Relaxed structures: Na2LaSbTe4

In Na2LaSbTe4, a fraction x of the Te atoms was replaced by S. Every composition used one cell of 8 atoms with 4 of these sites, and the atoms and the lattice relaxed.

Na2LaSbTe4 (P2/m), relaxed in PBEsol (our DFT code):
{"group": "P2/m", "cell": {"a": 7.803, "b": 4.48, "c": 7.824, "beta": 109.23}, "sites": [["La", "1f", 0, 0.5, 0.5], ["Na", "1a", 0, 0, 0], ["Na", "1e", 0.5, 0.5, 0], ["Sb", "1g", 0.5, 0, 0.5], ["Te", "2m", 0.258, 0, 0.7398], ["Te", "2n", 0.2664, 0.5, 0.2654]]}

Na2LaSbTe4 (P2/m), relaxed in r2SCAN+D3(BJ)-ATM (our DFT code):
{"group": "P2/m", "cell": {"a": 7.844, "b": 4.507, "c": 7.846, "beta": 109.32}, "sites": [["La", "1f", 0, 0.5, 0.5], ["Na", "1a", 0, 0, 0], ["Na", "1e", 0.5, 0.5, 0], ["Sb", "1g", 0.5, 0, 0.5], ["Te", "2m", 0.2589, 0, 0.7428], ["Te", "2n", 0.2652, 0.5, 0.2625]]}

Na2LaSbTe4 (P2/m), relaxed in HSE06 (our DFT code):
{"group": "P2/m", "cell": {"a": 7.86, "b": 4.511, "c": 7.942, "beta": 109.1}, "sites": [["La", "1f", 0, 0.5, 0.5], ["Na", "1a", 0, 0, 0], ["Na", "1e", 0.5, 0.5, 0], ["Sb", "1g", 0.5, 0, 0.5], ["Te", "2m", 0.2586, 0, 0.7382], ["Te", "2n", 0.2682, 0.5, 0.2681]]}

Na2LaSbTe4 (P2/m), relaxed in HSEsol (our DFT code):
{"group": "P2/m", "cell": {"a": 7.796, "b": 4.467, "c": 7.844, "beta": 109.12}, "sites": [["La", "1f", 0, 0.5, 0.5], ["Na", "1a", 0, 0, 0], ["Na", "1e", 0.5, 0.5, 0], ["Sb", "1g", 0.5, 0, 0.5], ["Te", "2m", 0.2593, 0, 0.7392], ["Te", "2n", 0.2682, 0.5, 0.2672]]}

Na2LaSbTe4 (P2/m), relaxed in LDA (CP2K):
{"group": "P2/m", "cell": {"a": 7.718, "b": 4.456, "c": 7.755, "beta": 109.36}, "sites": [["La", "1e", 0.5, 0.5, 0], ["Na", "1a", 0, 0, 0], ["Na", "1f", 0, 0.5, 0.5], ["Sb", "1g", 0.5, 0, 0.5], ["Te", "2m", 0.2556, 0, 0.7414], ["Te", "2n", 0.2603, 0.5, 0.2643]]}

Na2LaSbTe3S (Pm), relaxed in PBEsol (our DFT code):
{"group": "Pm", "cell": {"a": 7.673, "b": 4.341, "c": 7.742, "beta": 110.1}, "sites": [["La", "1b", 0.0233, 0.5, 0.5352], ["Na", "1a", 0.03, 0, 0.981], ["Na", "1b", 0.4695, 0.5, 0.9768], ["S", "1a", 0.2337, 0, 0.727], ["Sb", "1a", 0.5109, 0, 0.4955], ["Te", "1a", 0.7389, 0, 0.2676], ["Te", "1b", 0.2566, 0.5, 0.263], ["Te", "1b", 0.7372, 0.5, 0.7539]]}

Na2LaSbTe3S (Pm), relaxed in r2SCAN+D3(BJ)-ATM (our DFT code):
{"group": "Pm", "cell": {"a": 7.742, "b": 4.362, "c": 7.78, "beta": 110.41}, "sites": [["La", "1b", 0.0262, 0.5, 0.5375], ["Na", "1a", 0.0289, 0, 0.9816], ["Na", "1b", 0.468, 0.5, 0.9751], ["S", "1a", 0.2308, 0, 0.7365], ["Sb", "1a", 0.5152, 0, 0.4906], ["Te", "1a", 0.7376, 0, 0.2643], ["Te", "1b", 0.2555, 0.5, 0.2603], ["Te", "1b", 0.7379, 0.5, 0.754]]}

Na2LaSbTe3S (Pm), relaxed in HSE06 (our DFT code):
{"group": "Pm", "cell": {"a": 7.786, "b": 4.367, "c": 7.896, "beta": 110.55}, "sites": [["La", "1b", 0.0257, 0.5, 0.5378], ["Na", "1a", 0.033, 0, 0.9789], ["Na", "1b", 0.4698, 0.5, 0.9753], ["S", "1a", 0.2276, 0, 0.7327], ["Sb", "1a", 0.5148, 0, 0.491], ["Te", "1a", 0.7352, 0, 0.2704], ["Te", "1b", 0.2571, 0.5, 0.2654], ["Te", "1b", 0.7368, 0.5, 0.7486]]}

Na2LaSbTe2S2 (P2/m), unstable to distortion according to a learned potential, relaxed in PBEsol (our DFT code):
{"group": "P2/m", "cell": {"a": 7.472, "b": 4.27, "c": 7.626, "beta": 110.33}, "sites": [["La", "1f", 0, 0.5, 0.5], ["Na", "1a", 0, 0, 0], ["Na", "1e", 0.5, 0.5, 0], ["S", "2m", 0.249, 0, 0.6977], ["Sb", "1g", 0.5, 0, 0.5], ["Te", "2n", 0.2596, 0.5, 0.2454]]}

Na2LaSbTe2S2 (P2/m), unstable to distortion according to a learned potential, relaxed in r2SCAN+D3(BJ)-ATM (our DFT code):
{"group": "P2/m", "cell": {"a": 7.509, "b": 4.289, "c": 7.615, "beta": 110.42}, "sites": [["La", "1f", 0, 0.5, 0.5], ["Na", "1a", 0, 0, 0], ["Na", "1e", 0.5, 0.5, 0], ["S", "2m", 0.2509, 0, 0.7032], ["Sb", "1g", 0.5, 0, 0.5], ["Te", "2n", 0.2589, 0.5, 0.2428]]}

Na2LaSbTe2S2 (P2/m), unstable to distortion according to a learned potential, relaxed in HSE06 (our DFT code):
{"group": "P2/m", "cell": {"a": 7.523, "b": 4.296, "c": 7.722, "beta": 110.3}, "sites": [["La", "1f", 0, 0.5, 0.5], ["Na", "1a", 0, 0, 0], ["Na", "1e", 0.5, 0.5, 0], ["S", "2m", 0.25, 0, 0.6964], ["Sb", "1g", 0.5, 0, 0.5], ["Te", "2n", 0.2614, 0.5, 0.247]]}

Na2LaSbTe2S2 (P2/m), unstable to distortion according to a learned potential, relaxed in HSEsol (our DFT code):
{"group": "P2/m", "cell": {"a": 7.463, "b": 4.26, "c": 7.633, "beta": 110.37}, "sites": [["La", "1f", 0, 0.5, 0.5], ["Na", "1a", 0, 0, 0], ["Na", "1e", 0.5, 0.5, 0], ["S", "2m", 0.251, 0, 0.6976], ["Sb", "1g", 0.5, 0, 0.5], ["Te", "2n", 0.261, 0.5, 0.2466]]}

Na2LaSbTe2S2 (P2/m), unstable to distortion according to a learned potential, relaxed in LDA (CP2K):
{"group": "P2/m", "cell": {"a": 7.424, "b": 4.246, "c": 7.497, "beta": 110.4}, "sites": [["La", "1f", 0, 0.5, 0.5], ["Na", "1a", 0, 0, 0], ["Na", "1e", 0.5, 0.5, 0], ["S", "2m", 0.2499, 0, 0.7043], ["Sb", "1g", 0.5, 0, 0.5], ["Te", "2n", 0.2581, 0.5, 0.2414]]}

Na2LaSbTeS3 (Pm), relaxed in PBEsol (our DFT code):
{"group": "Pm", "cell": {"a": 7.223, "b": 4.162, "c": 7.318, "beta": 111.13}, "sites": [["La", "1b", 0.475, 0.5, 0.9958], ["Na", "1a", 0.0059, 0, 0.064], ["Na", "1b", 0.0079, 0.5, 0.4756], ["S", "1a", 0.2755, 0, 0.7259], ["S", "1a", 0.7091, 0, 0.2395], ["S", "1b", 0.2661, 0.5, 0.2584], ["Sb", "1a", 0.4956, 0, 0.4955], ["Te", "1b", 0.765, 0.5, 0.7453]]}

Na2LaSbTeS3 (Pm), relaxed in r2SCAN+D3(BJ)-ATM (our DFT code):
{"group": "Pm", "cell": {"a": 7.238, "b": 4.179, "c": 7.361, "beta": 111.4}, "sites": [["La", "1b", 0.4775, 0.5, 0.9988], ["Na", "1a", 0.0047, 0, 0.0661], ["Na", "1b", 0.006, 0.5, 0.4726], ["S", "1a", 0.2737, 0, 0.7217], ["S", "1a", 0.7153, 0, 0.2396], ["S", "1b", 0.2618, 0.5, 0.2559], ["Sb", "1a", 0.494, 0, 0.4997], ["Te", "1b", 0.7671, 0.5, 0.7455]]}

Na2LaSbTeS3 (Pm), relaxed in HSE06 (our DFT code):
{"group": "Pm", "cell": {"a": 7.348, "b": 4.185, "c": 7.379, "beta": 111.25}, "sites": [["La", "1b", 0.4812, 0.5, 0.0023], ["Na", "1a", 0.0033, 0, 0.0669], ["Na", "1b", 0.0067, 0.5, 0.474], ["S", "1a", 0.2804, 0, 0.7223], ["S", "1a", 0.7133, 0, 0.2366], ["S", "1b", 0.2642, 0.5, 0.2556], ["Sb", "1a", 0.4911, 0, 0.501], ["Te", "1b", 0.7599, 0.5, 0.7412]]}

Na2LaSbS4 (P2/m), unstable to distortion according to a learned potential, relaxed in PBEsol (our DFT code):
{"group": "P2/m", "cell": {"a": 6.991, "b": 4.064, "c": 7.06, "beta": 109.55}, "sites": [["La", "1e", 0.5, 0.5, 0], ["Na", "1a", 0, 0, 0], ["Na", "1f", 0, 0.5, 0.5], ["S", "2m", 0.2658, 0, 0.7446], ["S", "2n", 0.268, 0.5, 0.2645], ["Sb", "1g", 0.5, 0, 0.5]]}

Na2LaSbS4 (P2/m), unstable to distortion according to a learned potential, relaxed in r2SCAN+D3(BJ)-ATM (our DFT code):
{"group": "P2/m", "cell": {"a": 6.985, "b": 4.08, "c": 7.083, "beta": 109.67}, "sites": [["La", "1e", 0.5, 0.5, 0], ["Na", "1a", 0, 0, 0], ["Na", "1f", 0, 0.5, 0.5], ["S", "2m", 0.2619, 0, 0.743], ["S", "2n", 0.2645, 0.5, 0.2637], ["Sb", "1g", 0.5, 0, 0.5]]}

Na2LaSbS4 (P2/m), unstable to distortion according to a learned potential, relaxed in HSE06 (our DFT code):
{"group": "P2/m", "cell": {"a": 7.074, "b": 4.089, "c": 7.099, "beta": 109.49}, "sites": [["La", "1e", 0.5, 0.5, 0], ["Na", "1a", 0, 0, 0], ["Na", "1f", 0, 0.5, 0.5], ["S", "2m", 0.2668, 0, 0.744], ["S", "2n", 0.2699, 0.5, 0.2659], ["Sb", "1g", 0.5, 0, 0.5]]}

Na2LaSbS4 (P2/m), unstable to distortion according to a learned potential, relaxed in HSEsol (our DFT code):
{"group": "P2/m", "cell": {"a": 6.992, "b": 4.055, "c": 7.05, "beta": 109.49}, "sites": [["La", "1e", 0.5, 0.5, 0], ["Na", "1a", 0, 0, 0], ["Na", "1f", 0, 0.5, 0.5], ["S", "2m", 0.2657, 0, 0.7434], ["S", "2n", 0.2693, 0.5, 0.2662], ["Sb", "1g", 0.5, 0, 0.5]]}

Na2LaSbS4 (P2/m), unstable to distortion according to a learned potential, relaxed in LDA (CP2K):
{"group": "P2/m", "cell": {"a": 6.891, "b": 4.042, "c": 7.017, "beta": 109.72}, "sites": [["La", "1e", 0.5, 0.5, 0], ["Na", "1a", 0, 0, 0], ["Na", "1f", 0, 0.5, 0.5], ["S", "2m", 0.2613, 0, 0.7435], ["S", "2n", 0.2631, 0.5, 0.2628], ["Sb", "1g", 0.5, 0, 0.5]]}
